Crystal record: CoAg2Cu (P2/m)

This crystal was built from CoNi2Cu (P2/m; itself made from Ni by substitution) by replacing Ni by Ag.

How was it computed?
We optimised the atoms and lattice with plane-wave PBEsol in VASP, keeping the symmetry. For comparison we relaxed it with the machine-learned potential MACE-MPA-0.

Computing times, on virtual CPUs of a shared server
Method | k-points | One run
PBEsol (VASP) | 10×16×10 | 2.9 min on 8 CPUs
MACE-MPA-0 | n/a | under 1 s on 1 CPU
One run is the wall time to compute the 4-atom cell from scratch, at fixed geometry with those k-points, plus any analysis of its bands, orbitals and charges, which differs between methods.

A machine-learned potential finds that this structure, once disturbed, distorts and gains at least 6 meV per atom. The density of states is a broadened average over interpolated bands, and can be 20% or more from the value at the Fermi level itself. The Fermi velocity is from interpolated bands, which at times puts it 10 to 20% too low. Bulk CoAg2Cu was computed with parallel spins. At its relaxed geometry under PBEsol, one antiparallel start ends about 220 meV per magnetic atom higher, and no other order was tried.

Where are the atoms?
The crystal is monoclinic (P2/m). Its primitive cell in fractional coordinates:
a, b, c = 4.764, 2.664, 4.672 Å; α, β, γ = 90°, 110°, 90°
Co 0 0 0
Ag 0 0.5 0.5
Ag 0.5 0 0.5
Cu 0.5 0.5 0

What is known of its stability?
At 0 K, MACE-MPA-0 finds it unstable, with imaginary vibration in a supercell of 64 atoms (down to 96i cm⁻¹). In PBEsol it is unstable against its elements.

What does the calculation predict?
Property | Method and value
Formation energy (eV/atom) | PBEsol gives 0.334, MACE-MPA-0 gives 0.334
Spin moment per atom (μB) | PBEsol gives 0.38
Volume per atom (Å³) | PBEsol gives 13.93, MACE-MPA-0 gives 14.98
Bulk modulus (GPa) | MACE-MPA-0 gives 116
Density of states at E_F (states/eV per atom) | PBEsol gives 0.86
Mean Fermi velocity (10⁵ m/s) | PBEsol gives 3.1

It has no band gap in PBEsol, and the states at the Fermi level are mainly Co d.